Crystal record: Au2InSn2Sb (P-4m2)

The starting structure is that of AuIn2 (Fm-3m), with 1/2 of the In replaced by Sn and 1/4 of the In replaced by Sb in one ordered arrangement.

Structure relaxed by PBEsol in the program GPAW. Relaxed separately: the machine-learned potential MACE-MPA-0 and PBE (VASP).

Computing times, on virtual CPUs of a shared server
Method | k-points | One run
PBEsol (GPAW) | 8×8×5 | 2.4 min on 4 CPUs
PBE (VASP) | 8×8×5 | not given
LAK (VASP) | 8×8×5 | not given
MACE-MPA-0 | n/a | under 1 s on 1 CPU
One run is the wall time to compute the 6-atom cell from scratch, at fixed geometry with those k-points, plus any analysis of its bands, orbitals and charges, which differs between methods.

The density of states is a broadened average over interpolated bands, and can be 20% or more from the value at the Fermi level itself.

data_Au2InSn2Sb
_symmetry_space_group_name_H-M 'P-4m2'
_symmetry_Int_Tables_number 115
_cell_length_a 4.703
_cell_length_b 4.703
_cell_length_c 6.688
_cell_angle_alpha 90
_cell_angle_beta 90
_cell_angle_gamma 90
loop_
_atom_site_label
_atom_site_fract_x
_atom_site_fract_y
_atom_site_fract_z
In1 0 0 0
Sn1 0.5 0.5 0.5
Sn2 0.5 0.5 0
Sb1 0 0 0.5
Au1 0 0.5 0.2431

Formation energy (eV/atom): PBEsol gives −0.130, MACE-MPA-0 gives −0.127, PBE gives −0.107
Volume per atom (Å³): PBEsol gives 24.66, MACE-MPA-0 gives 26.14, PBE gives 26.08
Bulk modulus (GPa): MACE-MPA-0 gives 65
Density of states at E_F (states/eV per atom): PBEsol gives 0.46, PBE gives 0.49

It has no band gap in PBEsol. With 10×10×7 k-points in place of 8×8×5, PBEsol gives a density of states at E_F of 0.42 states/eV per atom.

At 0 K, MACE-MPA-0 finds no imaginary vibration in a supercell of 48 atoms.